Relaxed structures: HfSiC2

The amount of N in HfSiC2 was varied, by putting it in place of one C atom (next to 4 Si) in cells of 32 and 8 atoms. In each cell the atoms and the lattice relaxed.

N substituting for C (next to 4 Si) in HfSiC2 (P3m1), 6.25% N, spin-polarized, relaxed in PBEsol (VASP):
{"group": "P3m1", "cell": {"a": 6.58, "c": 10.995}, "sites": [["C", "1a", 0, 0, 0.0006], ["C", "1b", "1/3", "2/3", 0.2761], ["C", "1c", "2/3", "1/3", 0.7218], ["C", "3d", 0.1641, 0.3282, 0.7196], ["C", "3d", 0.3311, 0.1656, 0.2794], ["C", "3d", 0.5004, 0.0009, 0.4997], ["C", "3d", 0.5006, 0.0012, 0.9955], ["Hf", "1a", 0, 0, 0.8043], ["Hf", "1b", "1/3", "2/3", 0.0714], ["Hf", "3d", 0.0006, 0.5003, 0.7997], ["Hf", "3d", 0.3347, 0.1674, 0.0745], ["N", "1a", 0, 0, 0.4973], ["Si", "1a", 0, 0, 0.3234], ["Si", "1c", "2/3", "1/3", 0.5545], ["Si", "3d", 0.0011, 0.5005, 0.3246], ["Si", "3d", 0.1692, 0.3384, 0.5545]]}

N substituting for C (next to 4 Si) in HfSiC2 (P3m1), 25% N, spin-polarized, relaxed in PBEsol (VASP):
8
Lattice="1.6429 -2.8456 0 -3.2858 0 0 0 0 -10.9477" pbc="T T T"
C -1.643 -0.949 -10.914
Hf -1.643 -0.949 -8.782
C 0 -1.897 -7.838
Si 0 -1.897 -6.065
N -1.643 -0.949 -5.445
Si -1.643 -0.949 -3.539
C 0 0 -3.118
Hf 0 0 -0.805
